Relaxed structures from a DFT study of Cl on O's site in BeO (P63mc)

They can include metastable forms and reference structures, such as a clean host or a free molecule. Learned potentials proposed many of the starting structures, and made any amorphous part.

A periodic cell (Be52ClO51, charge +1), relaxed in r2SCAN:
104
Lattice="6.7271 6.991 0 -2.6908 9.3213 0 4.0363 2.3303 8.741" pbc="T T T"
O 0.007 6.207 1.649
O 1.335 8.544 1.649
Cl 6.728 8.546 1.615
O 1.365 3.927 1.654
O 4.028 3.865 1.651
O 2.697 6.225 1.651
O 5.344 6.18 1.654
O -1.317 8.508 1.653
O 3.991 8.541 1.652
O 0.049 10.86 1.655
O 2.711 10.878 1.651
O 5.37 10.926 1.652
O 4.024 13.223 1.651
Be 2.698 3.101 2.196
Be 4.009 5.393 2.189
Be 1.368 5.475 2.187
Be 0.02 7.73 2.19
Be 2.649 7.773 2.188
Be 1.398 10.096 2.185
Be 4.039 10.108 2.194
Be 2.691 12.429 2.187
Be 5.359 12.476 2.187
Be 4.03 14.757 2.193
Be 5.114 7.618 2.296
Be -1.079 9.941 2.298
Be 6.728 10.408 2.296
O 2.689 3.102 3.845
O 1.347 5.443 3.834
O 4.031 5.43 3.842
O 0.003 7.764 3.84
O 2.687 7.771 3.836
O 1.355 10.094 3.833
O 4.045 10.097 3.838
O 2.692 12.428 3.84
O 5.382 12.436 3.835
O 4.037 14.765 3.836
O 8.101 7.747 3.87
O 5.352 7.753 3.868
O 6.726 10.133 3.868
Be 1.359 3.902 4.392
Be 4.038 3.879 4.371
Be 2.685 6.222 4.37
Be 5.383 6.195 4.391
Be 1.344 8.544 4.38
Be 6.728 8.546 4.38
Be 4.015 8.555 4.401
Be 0.023 10.873 4.392
Be 2.696 10.87 4.365
Be 5.363 10.893 4.4
Be 4.039 13.21 4.366
Be 6.729 13.206 4.38
Be 5.385 15.51 4.403
O 4.037 3.884 6.038
O 2.684 6.227 6.01
O 5.392 6.217 6.018
O 1.342 8.548 6.025
O 4.033 8.547 6.031
O 6.728 8.547 6.014
O 9.419 8.535 6.019
O 2.693 10.863 6.007
O 5.376 10.88 6.031
O 8.067 10.884 6.019
O 4.048 13.209 6.008
O 6.732 13.206 6.025
O 5.381 15.527 6.035
Be 2.658 3.088 6.511
Be 4.034 5.478 6.506
Be 2.728 12.407 6.502
Be 2.685 7.777 6.559
Be 5.383 7.773 6.555
Be 8.069 7.76 6.556
Be 1.348 10.096 6.557
Be 4.037 10.097 6.56
Be 6.722 10.101 6.554
Be 5.39 12.432 6.558
Be 8.074 12.435 6.557
Be 4.038 14.753 6.561
Be 6.73 14.757 6.564
O 4.036 5.471 8.149
O 2.722 12.41 8.147
O 6.721 5.429 8.214
O 2.687 7.777 8.206
O 5.384 7.772 8.203
O 8.066 7.761 8.205
O 4.039 10.095 8.205
O 6.724 10.097 8.202
O 9.389 10.081 8.151
O 5.393 12.428 8.207
O 8.082 12.428 8.211
O 6.729 14.758 8.212
O 8.072 17.097 8.211
Be 4.037 3.883 8.338
Be 5.388 6.228 8.725
Be 4.038 8.545 8.734
Be 6.727 8.547 8.735
Be 9.405 8.532 8.725
Be 2.7 10.862 8.726
Be 5.381 10.874 8.734
Be 8.058 10.875 8.724
Be 4.053 13.199 8.727
Be 6.735 13.208 8.74
Be 9.414 13.224 8.726
Be 5.38 15.528 8.738
Be 8.068 15.541 8.74

A periodic cell (Be52ClO51, charge -1), relaxed in r2SCAN:
104
Lattice="6.7271 6.991 0 -2.6908 9.3213 0 4.0363 2.3303 8.741" pbc="T T T"
Be 1.37 8.535 0.036
Be 1.339 13.223 0.042
O 2.534 6.144 1.516
O 4.021 3.849 1.643
O 1.338 3.9 1.639
O 5.475 6.137 1.556
O -0.026 6.209 1.637
O -1.286 8.505 1.643
Cl 6.704 8.518 1.64
O 1.33 8.558 1.641
O 4.027 8.677 1.554
O 0.05 10.861 1.647
O 2.702 10.899 1.639
O 5.384 10.944 1.639
O 4.033 13.204 1.638
Be 1.324 5.449 2.149
Be 2.719 3.124 2.177
Be 0.069 7.746 2.171
Be 1.41 10.063 2.169
Be 4.035 10.125 2.158
Be 2.657 12.46 2.167
Be 5.355 12.475 2.173
Be 4.046 14.752 2.156
Be 3.974 5.804 2.315
Be 2.986 7.541 2.313
Be -1.087 9.951 2.275
Be 6.721 10.363 2.274
Be 4.869 7.473 2.377
O 2.68 3.09 3.842
O 1.346 5.451 3.816
O -0.012 7.764 3.837
O 1.349 10.108 3.833
O 4.049 10.1 3.821
O 2.699 12.415 3.837
O 5.379 12.438 3.829
O 4.034 14.759 3.82
O 8.114 7.744 3.864
O 2.614 7.817 3.944
O 5.417 7.789 3.933
O 6.733 10.146 3.861
O 4.029 5.346 3.954
Be 2.704 10.862 4.345
Be 4.039 3.843 4.37
Be 1.365 3.915 4.368
Be 2.712 6.24 4.355
Be 5.361 6.206 4.366
Be 4.019 8.533 4.374
Be 1.314 8.561 4.384
Be 6.743 8.554 4.381
Be 0.021 10.873 4.374
Be 5.364 10.889 4.382
Be 4.031 13.212 4.352
Be 6.732 13.212 4.362
Be 5.372 15.507 4.382
O 4.042 3.852 6.047
O 2.683 6.224 6.02
O 5.394 6.208 6.019
O 9.422 8.536 6.005
O 1.316 8.556 6.037
O 4.032 8.553 6.03
O 6.746 8.559 6.022
O 2.702 10.861 5.996
O 5.379 10.884 6.017
O 8.074 10.891 5.998
O 4.046 13.206 6.004
O 6.727 13.213 6.012
O 5.371 15.528 6.021
Be 2.661 3.086 6.51
Be 4.035 5.461 6.489
Be 2.679 7.779 6.539
Be 5.379 7.768 6.524
Be 1.352 10.096 6.546
Be 2.728 12.4 6.505
Be 8.075 12.445 6.54
Be 8.074 7.76 6.556
Be 4.045 10.092 6.553
Be 6.729 10.109 6.551
Be 5.392 12.433 6.553
Be 4.034 14.756 6.558
Be 6.717 14.766 6.566
O 4.029 5.454 8.138
O 9.393 10.082 8.122
O 2.725 12.407 8.144
O 6.717 5.428 8.205
O 2.685 7.779 8.191
O 5.355 7.752 8.152
O 8.069 7.762 8.18
O 4.051 10.094 8.192
O 6.728 10.102 8.173
O 5.396 12.432 8.195
O 8.077 12.457 8.171
O 6.722 14.767 8.202
O 8.099 17.09 8.173
Be 4.032 3.872 8.378
Be 5.379 6.22 8.715
Be 4.037 8.545 8.723
Be 6.699 8.534 8.697
Be 9.424 8.525 8.722
Be 2.714 10.857 8.728
Be 8.062 10.896 8.719
Be 4.059 13.2 8.735
Be 6.732 13.218 8.739
Be 9.412 13.225 8.714
Be 8.066 15.544 8.732

A periodic cell (Be52ClO51, atomic moments summing to 0.6 μB), relaxed in r2SCAN:
104
Lattice="6.7271 6.991 0 -2.6908 9.3213 0 4.0363 2.3303 8.741" pbc="T T T"
Be 1.367 8.536 0.012
Be 1.341 13.22 0.019
O 1.346 3.906 1.647
O 5.425 6.145 1.579
O -0.009 6.208 1.64
O 2.6 6.173 1.565
O -1.282 8.507 1.646
Cl 6.7 8.519 1.639
O 4.001 8.627 1.579
O 2.705 10.902 1.644
O 5.376 10.94 1.643
O 4.034 13.216 1.642
O 4.024 3.899 1.66
O 1.371 8.531 1.656
O 0.061 10.858 1.651
Be 2.71 3.118 2.183
Be 1.339 5.455 2.162
Be 3.998 5.559 2.218
Be 0.056 7.735 2.182
Be 2.787 7.681 2.222
Be 1.415 10.077 2.18
Be 4.039 10.12 2.168
Be 2.677 12.457 2.178
Be 5.359 12.476 2.179
Be 4.047 14.759 2.167
Be -1.086 9.953 2.28
Be 6.719 10.373 2.279
Be 4.882 7.482 2.355
O 2.687 3.098 3.837
O 1.345 5.445 3.822
O -0.004 7.765 3.838
O 1.356 10.1 3.833
O 4.047 10.098 3.825
O 2.695 12.426 3.836
O 5.379 12.439 3.832
O 4.035 14.764 3.824
O 4.026 5.394 3.894
O 8.109 7.747 3.861
O 2.652 7.786 3.893
O 5.374 7.764 3.902
O 6.729 10.138 3.861
Be 1.36 3.905 4.375
Be 4.038 3.867 4.368
Be 2.693 6.225 4.368
Be 5.373 6.2 4.384
Be 1.333 8.549 4.381
Be 4.017 8.546 4.392
Be 6.727 8.544 4.373
Be 0.023 10.874 4.378
Be 2.703 10.868 4.353
Be 5.365 10.891 4.386
Be 4.035 13.214 4.358
Be 6.73 13.21 4.368
Be 5.378 15.512 4.388
O 4.041 3.869 6.034
O 2.686 6.227 6.014
O 5.391 6.21 6.02
O 9.424 8.536 6.006
O 1.329 8.552 6.028
O 4.03 8.552 6.03
O 6.737 8.553 6.012
O 2.701 10.865 6
O 5.378 10.882 6.019
O 8.071 10.889 6.003
O 4.05 13.209 6.006
O 6.728 13.21 6.016
O 5.378 15.527 6.024
Be 2.663 3.089 6.503
Be 4.034 5.466 6.499
Be 2.681 7.779 6.55
Be 5.38 7.77 6.534
Be 8.073 7.762 6.546
Be 1.354 10.097 6.547
Be 6.726 10.105 6.544
Be 2.728 12.407 6.501
Be 8.075 12.443 6.544
Be 4.043 10.096 6.557
Be 5.392 12.431 6.556
Be 4.038 14.757 6.557
Be 6.724 14.762 6.564
O 4.034 5.46 8.143
O 9.396 10.085 8.125
O 2.724 12.413 8.143
O 6.724 5.432 8.209
O 2.687 7.778 8.198
O 5.368 7.759 8.169
O 8.068 7.762 8.181
O 4.052 10.097 8.2
O 6.729 10.097 8.178
O 5.395 12.429 8.205
O 8.08 12.447 8.182
O 6.723 14.768 8.21
O 8.093 17.096 8.185
Be 4.037 3.878 8.373
Be 5.383 6.222 8.72
Be 4.039 8.544 8.725
Be 6.71 8.536 8.702
Be 9.42 8.531 8.709
Be 2.713 10.863 8.725
Be 8.064 10.89 8.709
Be 4.057 13.202 8.731
Be 6.736 13.216 8.737
Be 9.415 13.224 8.718
Be 8.071 15.545 8.733

A periodic cell (Be112ClO111, charge +1), relaxed in r2SCAN:
224
Lattice="-1.3454 11.6517 -4.3705 -9.4179 6.991 4.3705 9.4179 -2.3303 8.741" pbc="T T T"
O -1.346 8.543 -2.718
O -2.729 10.835 -2.714
O 0.039 10.835 -2.715
O -4.091 13.193 -2.714
Be -1.346 10.079 -2.174
Be -2.966 12.271 -2.07
O -0.001 3.141 -0.598
O -1.347 5.447 -0.538
O -2.692 7.772 -0.537
O 0.001 7.773 -0.535
O -4.044 10.091 -0.532
O -1.346 10.102 -0.529
O 1.352 10.092 -0.533
O -5.392 12.426 -0.532
O -2.725 12.409 -0.498
O -6.724 14.757 -0.536
Be 0 1.554 -0.42
Be -1.353 3.905 -0.018
Be -2.696 6.222 -0.005
Be 0 6.225 -0.003
Be -4.04 8.538 0.002
Be -1.346 8.541 0.002
Be 1.35 8.54 0.004
Be -2.698 10.847 0.033
Be 0.006 10.848 0.033
Be -5.389 10.871 0.005
Be 2.698 10.871 0.005
Be -6.736 13.206 0.002
Be -4.064 13.213 0.033
Be -1.345 13.205 0.015
Be -8.069 15.528 -0.005
Be -9.405 17.85 -0.018
Cl 0 1.555 1.617
O -5.383 6.214 1.65
O -2.702 6.234 1.648
O -6.715 8.549 1.636
O -8.064 10.884 1.635
O -9.419 13.205 1.649
O -1.346 13.205 1.646
O -8.063 15.517 1.648
O -4.038 3.886 1.653
O -1.361 3.938 1.656
O 1.361 3.939 1.656
O 0 6.231 1.654
O 2.702 6.233 1.65
O -4.037 8.549 1.651
O -1.346 8.549 1.652
O 1.348 8.549 1.653
O 4.038 8.551 1.65
O -5.381 10.876 1.654
O -2.692 10.871 1.664
O -0.002 10.87 1.663
O 2.687 10.877 1.652
O -6.724 13.203 1.65
O -4.04 13.206 1.663
O -5.379 15.532 1.651
Be -2.707 3.118 2.197
Be 2.706 3.117 2.198
Be -4.04 5.443 2.184
Be 4.04 5.441 2.185
Be -1.371 5.495 2.187
Be 1.371 5.496 2.189
Be -5.373 7.767 2.179
Be -2.695 7.781 2.187
Be 0.001 7.783 2.189
Be 2.696 7.781 2.187
Be -6.724 10.101 2.178
Be -4.04 10.097 2.193
Be -1.347 10.095 2.2
Be 1.346 10.098 2.193
Be 4.028 10.1 2.181
Be -8.07 12.437 2.179
Be -5.385 12.426 2.193
Be -2.693 12.427 2.195
Be 0.001 12.426 2.194
Be -6.72 14.749 2.186
Be -9.417 14.753 2.184
Be -4.041 14.759 2.196
Be -8.036 17.039 2.187
Be 1.62 0.618 2.3
Be 0 3.425 2.3
O 4.046 0.775 3.839
O -2.688 3.106 3.841
O 2.688 3.105 3.842
O 5.381 3.107 3.837
O -6.72 5.433 3.833
O -4.032 5.438 3.835
O -1.348 5.448 3.838
O 1.347 5.448 3.84
O 4.032 5.436 3.835
O -8.044 7.752 3.773
O -5.374 7.766 3.833
O -2.688 7.772 3.836
O 0 7.772 3.838
O 2.688 7.771 3.838
O 5.375 7.763 3.833
O -6.733 10.095 3.84
O -4.04 10.099 3.841
O -1.348 10.099 3.843
O 1.342 10.099 3.838
O 4.029 10.098 3.834
O -8.072 12.438 3.833
O -5.384 12.426 3.84
O -2.691 12.428 3.839
O -0.001 12.429 3.838
O -6.724 14.76 3.835
O -4.039 14.755 3.838
O 1.379 0.757 3.871
O 0 3.147 3.872
Be 2.718 1.561 4.404
Be 5.39 1.556 4.374
Be -4.04 3.887 4.372
Be -1.366 3.905 4.404
Be 1.366 3.904 4.404
Be 4.041 3.885 4.373
Be -5.374 6.211 4.367
Be -2.693 6.223 4.375
Be 0 6.225 4.378
Be 2.694 6.221 4.375
Be 5.377 6.207 4.366
Be -6.707 8.541 4.353
Be -4.027 8.547 4.368
Be -1.343 8.548 4.374
Be 1.343 8.548 4.373
Be 4.029 8.543 4.367
Be 6.714 8.529 4.353
Be -8.066 10.895 4.353
Be -5.38 10.877 4.373
Be -2.692 10.876 4.375
Be -0.003 10.876 4.374
Be 2.681 10.875 4.37
Be 5.362 10.873 4.353
Be -6.722 13.213 4.369
Be -4.037 13.203 4.373
Be -1.346 13.203 4.373
Be 1.345 13.202 4.372
Be -5.38 15.536 4.371
Be -2.692 15.527 4.36
O 6.715 -0.771 6.006
O 2.694 1.554 6.034
O 5.382 1.553 6.024
O -1.35 3.886 6.034
O 1.35 3.886 6.034
O 4.034 3.877 6.021
O 6.725 3.884 6.02
O -5.369 6.208 6.023
O -2.687 6.215 6.024
O 0 6.214 6.027
O 2.688 6.211 6.024
O 5.371 6.196 6.018
O -6.673 8.532 6.027
O -4.016 8.547 6.019
O -1.34 8.546 6.023
O 1.341 8.544 6.023
O 4.024 8.538 6.023
O -5.381 10.875 6.024
O -2.692 10.877 6.023
O -0.007 10.878 6.022
O 2.67 10.876 6.021
O -4.036 13.203 6.022
O -1.347 13.206 6.024
O 1.345 13.204 6.022
O -2.694 15.524 6.007
Be 6.725 0.78 6.547
Be 8.068 3.116 6.548
Be -4.042 14.752 6.55
Be -1.346 14.754 6.547
Be 4.04 0.776 6.564
Be 0 3.108 6.561
Be 2.696 3.106 6.567
Be 5.382 3.106 6.556
Be -4.025 5.431 6.556
Be -1.345 5.442 6.562
Be 1.345 5.44 6.563
Be 4.029 5.424 6.555
Be 6.724 5.432 6.554
Be 5.345 7.718 6.558
Be -5.319 7.762 6.559
Be -2.678 7.77 6.554
Be -0.001 7.769 6.556
Be 2.68 7.763 6.555
Be -4.029 10.102 6.557
Be -1.347 10.101 6.554
Be 1.329 10.099 6.554
Be 3.974 10.092 6.558
Be -2.69 12.428 6.556
Be -0.002 12.429 6.555
Be 2.684 12.43 6.556
O 8.044 -1.569 8.143
O 4.039 0.776 8.211
O 6.733 0.775 8.211
O 0 3.103 8.203
O 2.694 3.104 8.21
O 5.384 3.106 8.207
O -4.035 5.435 8.204
O -1.344 5.437 8.212
O 1.344 5.437 8.213
O 4.037 5.433 8.204
O -2.69 7.77 8.202
O -0.001 7.768 8.21
O 2.69 7.767 8.203
O -1.348 10.103 8.204
O 1.341 10.101 8.203
O -2.692 12.431 8.207
O -0.001 12.431 8.207
O -1.346 14.765 8.211
Be 5.379 1.556 8.742
Be 1.346 3.875 8.731
Be 4.037 3.882 8.74
Be -2.696 6.218 8.729
Be 0 6.215 8.732
Be 2.697 6.215 8.73
Be -1.35 8.552 8.727
Be 1.349 8.55 8.728
Be -2.692 10.877 8.739
Be -0.003 10.877 8.737
Be -1.346 13.202 8.74
O 1.347 3.872 10.377
O 0 6.215 10.405
O -1.354 8.554 10.376
Be 2.695 3.1 10.92
Be -1.384 5.416 10.865
Be 1.384 5.416 10.866
Be 0 7.813 10.865

A periodic cell (Be112ClO111, charge -1), relaxed in r2SCAN:
224
Lattice="-1.3454 11.6517 -4.3705 -9.4179 6.991 4.3705 9.4179 -2.3303 8.741" pbc="T T T"
O -2.578 10.792 -2.804
O -4.047 13.346 -2.805
O -1.321 8.521 -2.721
O 0.077 10.837 -2.717
Be -1.331 10.074 -2.195
Be -3.193 12.139 -1.99
O 0.002 3.137 -0.591
O -1.339 5.45 -0.539
O -2.682 7.759 -0.527
O 0.007 7.772 -0.533
O -1.337 10.099 -0.527
O 1.36 10.094 -0.531
O -6.731 14.77 -0.526
O -4.044 10.021 -0.41
O -2.655 12.447 -0.419
O -5.453 12.46 -0.41
Be -0.007 1.549 -0.346
Be -1.351 3.906 -0.013
Be -2.689 6.224 -0.005
Be -0.001 6.227 0
Be -4.038 8.513 0.015
Be -1.352 8.548 -0.003
Be 1.348 8.546 0.003
Be -5.368 10.883 0.017
Be -2.714 10.867 0.026
Be 0.002 10.852 0.029
Be -6.756 13.218 0.014
Be -4.053 13.187 0.023
Be -8.065 15.532 -0.008
Be -5.382 15.527 -0.005
Be -9.404 17.85 -0.014
O 2.706 6.231 1.641
O -6.717 8.55 1.643
O 1.345 8.555 1.645
O 4.041 8.551 1.645
O -8.064 10.881 1.642
O 2.693 10.88 1.649
Cl -0.021 1.541 1.655
O -4.042 3.918 1.654
O 1.37 3.944 1.662
O -1.338 3.972 1.655
O -5.384 6.22 1.655
O -2.697 6.236 1.654
O 0.008 6.242 1.656
O -4.037 8.526 1.686
O -1.345 8.552 1.657
O -5.388 10.87 1.69
O -2.684 10.87 1.689
O 0.005 10.87 1.667
O -9.417 13.201 1.652
O -6.745 13.213 1.684
O -4.036 13.21 1.687
O -1.322 13.213 1.673
O -8.057 15.521 1.652
O -5.377 15.533 1.656
Be -2.701 3.132 2.175
Be 2.709 3.119 2.202
Be -4.042 5.445 2.186
Be 4.046 5.448 2.194
Be -1.361 5.499 2.189
Be 1.373 5.496 2.19
Be -5.377 7.766 2.188
Be -2.693 7.778 2.193
Be 0.001 7.79 2.188
Be 2.691 7.78 2.176
Be -6.725 10.101 2.186
Be -4.038 10.092 2.19
Be -1.345 10.101 2.201
Be 1.355 10.102 2.201
Be 4.035 10.103 2.193
Be -8.075 12.434 2.187
Be -5.388 12.428 2.187
Be -2.685 12.429 2.189
Be 0.013 12.425 2.201
Be -9.415 14.751 2.183
Be -6.722 14.751 2.192
Be -4.038 14.753 2.196
Be -8.03 17.047 2.187
Be 1.598 0.634 2.292
Be 0.004 3.397 2.291
O 4.056 0.777 3.839
O -2.686 3.113 3.843
O 2.693 3.108 3.847
O 5.384 3.112 3.838
O -6.714 5.438 3.834
O -4.028 5.443 3.842
O 1.346 5.447 3.838
O 4.03 5.44 3.833
O -1.346 5.452 3.843
O -8.045 7.755 3.777
O -5.378 7.766 3.844
O -2.686 7.772 3.846
O -0.006 7.771 3.835
O 2.661 7.756 3.795
O 5.38 7.766 3.818
O -1.344 10.097 3.849
O 1.346 10.095 3.837
O 4.036 10.1 3.819
O -8.075 12.434 3.842
O -5.383 12.428 3.846
O -2.686 12.431 3.844
O 0.008 12.424 3.844
O -6.723 14.764 3.843
O -4.037 14.76 3.842
O 1.404 0.76 3.879
O 0.014 3.16 3.878
O -6.734 10.095 3.853
O -4.036 10.098 3.852
Be 4.045 -0.778 4.379
Be 0.015 1.558 4.399
Be 2.725 1.561 4.406
Be 5.392 1.563 4.375
Be -1.364 3.894 4.395
Be 1.366 3.907 4.405
Be 4.044 3.898 4.382
Be -5.371 6.209 4.371
Be -2.69 6.221 4.375
Be 0.001 6.224 4.378
Be 2.695 6.224 4.378
Be 5.381 6.231 4.421
Be -6.714 8.54 4.364
Be -4.029 8.548 4.369
Be -1.341 8.548 4.378
Be 1.344 8.547 4.376
Be 4.008 8.53 4.356
Be 6.738 8.521 4.36
Be -8.07 10.89 4.365
Be -5.378 10.879 4.375
Be -2.687 10.879 4.375
Be 0.01 10.87 4.384
Be 2.706 10.865 4.423
Be -6.722 13.21 4.367
Be -4.034 13.204 4.372
Be -1.338 13.2 4.373
Be 1.357 13.196 4.383
Be -5.378 15.539 4.376
Be -2.689 15.529 4.363
O 3.868 8.449 5.919
O 6.721 -0.768 5.998
O 2.705 1.553 6.037
O 5.384 1.558 6.016
O -1.348 3.886 6.036
O 1.35 3.879 6.038
O 4.033 3.869 6.023
O 6.733 3.875 6.02
O -5.357 6.21 6.026
O -2.687 6.216 6.026
O -0.007 6.21 6.026
O 2.663 6.179 6.021
O 5.377 6.151 6.015
O -6.665 8.536 6.032
O -4.016 8.55 6.022
O -1.351 8.546 6.025
O 1.302 8.538 6.021
O -5.378 10.879 6.027
O -2.694 10.879 6.024
O -0.016 10.877 6.025
O 2.639 10.9 6.017
O -4.032 13.204 6.017
O -1.343 13.203 6.016
O 1.342 13.214 6.025
O -2.688 15.525 5.999
Be 6.728 0.789 6.543
Be 8.069 3.119 6.549
Be 4.058 5.453 6.55
Be 6.702 5.46 6.548
Be 2.644 7.74 6.537
Be 1.37 10.109 6.548
Be -1.336 14.751 6.543
Be 4.05 0.775 6.574
Be 0.005 3.106 6.566
Be 2.704 3.107 6.57
Be 5.386 3.115 6.557
Be -4.021 5.428 6.556
Be -1.344 5.438 6.559
Be 1.344 5.431 6.562
Be -5.321 7.764 6.56
Be -2.68 7.773 6.556
Be -0.008 7.773 6.557
Be -4.029 10.107 6.562
Be -1.344 10.106 6.556
Be -2.687 12.434 6.564
Be 0.007 12.426 6.555
Be 2.7 12.394 6.55
Be -4.036 14.754 6.562
Be 5.322 8.138 6.696
Be 4.327 9.863 6.695
O 8.055 -1.563 8.123
O 4.047 0.78 8.21
O 6.737 0.809 8.175
O 0.004 3.106 8.208
O 2.696 3.099 8.212
O 5.385 3.113 8.209
O -4.031 5.438 8.202
O -1.344 5.439 8.206
O 1.343 5.435 8.212
O 4.03 5.42 8.213
O -2.689 7.771 8.202
O -0.003 7.768 8.21
O 2.686 7.764 8.206
O -1.351 10.103 8.204
O 1.326 10.1 8.212
O -2.685 12.434 8.205
O 0.005 12.427 8.207
O -1.316 14.751 8.175
Be 6.714 -0.753 8.731
Be 5.385 1.559 8.746
Be 1.354 3.877 8.732
Be 4.037 3.884 8.74
Be -2.692 6.219 8.733
Be 0.004 6.217 8.731
Be 2.706 6.221 8.727
Be -1.345 8.555 8.728
Be 1.359 8.554 8.725
Be -2.69 10.889 8.747
Be -0.002 10.874 8.736
Be -1.342 13.204 8.742
O 1.354 3.878 10.373
O 0.006 6.218 10.389
O -1.346 8.554 10.37
Be 2.699 3.098 10.922
Be -1.373 5.42 10.874
Be 1.377 5.421 10.873
Be 0.001 7.804 10.874
